Relaxed structures: MoTe4Br

Sheets with different numbers of layers were taken from layered MoTe4Br, stacked as in the bulk. Each sheet stands free in vacuum, and its atoms and in-plane lattice relaxed.

MoTe4Br (P-1), relaxed in r2SCAN+D3(BJ) (VASP):
{"group": "P-1", "cell": {"a": 6.844, "b": 7.873, "c": 7.927, "alpha": 112.63, "beta": 102.84, "gamma": 101.47}, "sites": [["Br", "2i", 0.256, 0.4026, 0.5831], ["Mo", "2i", 0.2179, 0.0001, 0.9985], ["Te", "2i", 0.0359, 0.8863, 0.2303], ["Te", "2i", 0.1211, 0.3311, 0.1738], ["Te", "2i", 0.3894, 0.8566, 0.6895], ["Te", "2i", 0.4616, 0.763, 0.067]]}

A sheet of MoTe4Br (P-1), 1 layer, relaxed in r2SCAN+D3(BJ) (VASP):
12
Lattice="8.6115 -0.1304 0 -2.6202 6.3175 0 0 0 17.5112" pbc="T T F"
Te 5.782 6.1 6.454
Te -0.482 3.502 6.866
Br 2.428 4.709 7.141
Te 5.705 2.366 7.452
Te 1.984 0.823 7.943
Mo -0.571 1.378 8.756
Mo -2.049 4.94 8.756
Te 4.007 5.364 9.568
Te 0.286 3.821 10.06
Br 3.563 1.478 10.37
Te 6.474 2.685 10.645
Te 0.209 0.087 11.057

A sheet of MoTe4Br (P-1), 2 layers, relaxed in r2SCAN+D3(BJ) (VASP):
24
Lattice="8.742 -0.0563 0 -2.6044 6.3269 0 0 0 23.883" pbc="T T F"
Te 5.712 6.103 6.347
Te -0.641 3.451 6.648
Br 2.456 4.755 7.327
Te 5.739 2.426 7.48
Te 1.885 0.793 7.618
Mo 8.151 1.326 8.611
Mo 6.687 4.896 8.622
Te 4.196 5.484 9.594
Te 0.371 3.855 9.759
Br 3.626 1.601 9.865
Te 6.759 2.832 10.596
Te 0.357 0.174 10.892
Te 1.42 6.054 12.991
Te 3.76 3.339 13.287
Br -1.849 4.626 14.018
Te 1.407 2.373 14.124
Te 6.324 0.687 14.289
Mo 3.832 1.275 15.261
Mo 2.368 4.845 15.272
Te -0.108 5.434 16.265
Te 4.78 3.745 16.403
Br 8.063 1.416 16.556
Te 2.418 2.776 17.235
Te 4.807 0.068 17.536
